Computed properties of CrMn2Sn (Fm-3m)

CrMn2Sn was built from WMn2Sn (Fm-3m) by replacing W by Cr.

We optimised the atoms and lattice with plane-wave PBE in VASP, keeping the symmetry. For comparison we relaxed it with the machine-learned potential PET-OMat-S.

Computing times, on virtual CPUs of a shared server
Method | k-points | Work | Runs | Total CPU time
PBE (VASP) | 11×11×11 | 5 cells of 4 atoms, relaxed | 27 | 4 h
PET-OMat-S | n/a | 5 cells of 4 atoms, relaxed, some with phonons and elastic constants | 56 | 0.4 min
This crystal was computed as one of a series. A total includes any relaxation, mostly from another method's geometry, and further runs for band edges, spin states, other properties or references, whose cells and meshes can differ.

The formation energy's elemental references include antiferromagnetic fcc Mn. The spins were started parallel, and another order may lie lower.

Property | Method and value
Formation energy (eV/atom) | PET-OMat-S gives 0.186
Volume per atom (Å³) | PET-OMat-S gives 13.95
Bulk modulus (GPa) | PET-OMat-S gives 40

All-electron revPBE in the program FLEUR has no result, as it didn't converge within the allowed steps.

At 0 K, PET-OMat-S finds no imaginary vibration in a supercell of 32 atoms. In PBE it is unstable against its elements.

data_CrMn2Sn
_symmetry_space_group_name_H-M 'Fm-3m'
_symmetry_Int_Tables_number 225
_cell_length_a 6.036
_cell_length_b 6.036
_cell_length_c 6.036
_cell_angle_alpha 90
_cell_angle_beta 90
_cell_angle_gamma 90
loop_
_atom_site_label
_atom_site_fract_x
_atom_site_fract_y
_atom_site_fract_z
Mn1 0.25 0.25 0.25
Sn1 0 0 0.5
Cr1 0 0 0